Crystal record: HfTaSiGe (P21/m)

This crystal was derived from HfTiSiGe (Pm; itself made from TiSi by substitution) by replacing Ti by Ta.

VASP relaxed the cell in r2SCAN, with PBE PAW potentials (Si, Ge_d, Hf_pv, Ta_pv), a 500 eV cutoff, Gaussian smearing of 0.1 eV. A copy was also relaxed with PBEsol (GPAW) and the machine-learned potential PET-OMat-S.

Computing times, on virtual CPUs of a shared Intel Xeon server
Method | k-points | One run
r2SCAN (VASP) | 7×9×5 | not given
r2SCAN (GPAW) | 7×9×5 | 3.4 min on 8 CPUs
PBEsol (GPAW) | 7×9×5 | 2.7 min on 4 CPUs
PET-OMat-S | n/a | under 1 s on 1 CPU
One run is the wall time to compute the 8-atom cell from scratch, at fixed geometry with those k-points, plus any analysis of its bands, orbitals and charges, which differs between methods.

The density of states is a broadened average over interpolated bands, and can be 20% or more from the value at the Fermi level itself.

The crystal is monoclinic (P21/m). Its primitive cell in fractional coordinates:
a, b, c = 5.142, 3.745, 7.323 Å; α, β, γ = 90°, 109.64°, 90°
Si 0.3546 0 0.2899
Si 0.0439 0.5 0.2101
Ta 0.4666 0.5 0.5519
Ta 0.9319 0 0.9481
Ge 0.3884 0 0.7912
Ge 0.0101 0.5 0.7088
Hf 0.9013 0 0.4203
Hf 0.4972 0.5 0.0797

Formation energy (eV/atom): r2SCAN gives −0.494, PBEsol gives −0.541, PET-OMat-S gives −0.483
Volume per atom (Å³): r2SCAN gives 16.60, PBEsol gives 16.47, PET-OMat-S gives 16.95
Bulk modulus (GPa): PET-OMat-S gives 147
Density of states at E_F (states/eV per atom): r2SCAN gives 0.40, PBEsol gives 0.43

It has no band gap in r2SCAN, and the states at the Fermi level are mainly Ta d and Hf d.

At 0 K, PET-OMat-S finds it unstable, with imaginary vibration in a supercell of 32 atoms (down to 71i cm⁻¹).